Relaxed structures: K2MgH4

The amount of O in strained K2MgH4 was varied, by putting it in place of one H atom (2-fold site) in cells of 63, 35 and 14 atoms. In each cell the atoms and the lattice normal to the strained plane relaxed.

O substituting for H (2-fold site) in K2MgH4 (I4/mmm), under +3.6% of biaxial strain in the (001) plane, 2.78% O, spin-polarized, relaxed in PBEsol:
{"group": "Immm", "cell": {"a": 12.406, "b": 12.406, "c": 13.174}, "sites": [["H", "2b", 0, 0.5, 0.5], ["H", "4e", 0.1678, 0, 0], ["H", "4f", 0.1667, 0, 0.5], ["H", "4g", 0, 0.164, 0], ["H", "4h", 0, 0.1666, 0.5], ["H", "4i", 0, 0, 0.1496], ["H", "8l", 0, 0.3212, 0.1507], ["H", "8m", 0.1653, 0.5, 0.3503], ["H", "8n", 0.1647, 0.3343, 0.5], ["H", "8n", 0.1704, 0.3266, 0], ["H", "16o", 0.1646, 0.1674, 0.3507], ["K", "4i", 0, 0, 0.3572], ["K", "8l", 0, 0.333, 0.3567], ["K", "8m", 0.1604, 0.5, 0.1379], ["K", "16o", 0.1664, 0.1662, 0.1428], ["Mg", "2a", 0, 0, 0], ["Mg", "4e", 0.1658, 0.5, 0.5], ["Mg", "4g", 0, 0.3426, 0], ["Mg", "8n", 0.1671, 0.1674, 0.5], ["O", "2d", 0, 0.5, 0]]}

O substituting for H (2-fold site) in K2MgH4 (I4/mmm), under +3.6% of biaxial strain in the (001) plane, 5% O, spin-polarized, relaxed in PBEsol:
{"group": "C2/m", "cell": {"a": 13.077, "b": 13.179, "c": 9.247, "beta": 135.0}, "sites": [["H", "2d", 0, 0.5, 0.5], ["H", "4g", 0, 0.3512, 0], ["H", "4i", 0.1009, 0, 0.9102], ["H", "4i", 0.1022, 0.5, 0.9018], ["H", "4i", 0.1924, 0.5, 0.2964], ["H", "4i", 0.2029, 0, 0.3033], ["H", "8j", 0.1068, 0.1503, 0.3924], ["H", "8j", 0.196, 0.3503, 0.7948], ["K", "4g", 0, 0.1429, 0], ["K", "8j", 0.1005, 0.357, 0.4], ["K", "8j", 0.192, 0.139, 0.7891], ["Mg", "2b", 0, 0.5, 0], ["Mg", "4i", 0.094, 0, 0.4048], ["Mg", "4i", 0.2005, 0.5, 0.7986], ["O", "2c", 0, 0, 0.5]]}

O substituting for H (2-fold site) in K2MgH4 (I4/mmm), under +3.6% of biaxial strain in the (001) plane, 12.5% O, spin-polarized, relaxed in PBEsol:
{"group": "C2/m", "cell": {"a": 5.848, "b": 13.125, "c": 5.848, "beta": 90.0}, "sites": [["H", "2b", 0, 0.5, 0], ["H", "2c", 0, 0, 0.5], ["H", "2d", 0, 0.5, 0.5], ["H", "8j", 0.2228, 0.3505, 0.7304], ["K", "8j", 0.2401, 0.1392, 0.7549], ["Mg", "4i", 0.2357, 0, 0.2349], ["O", "2a", 0, 0, 0]]}
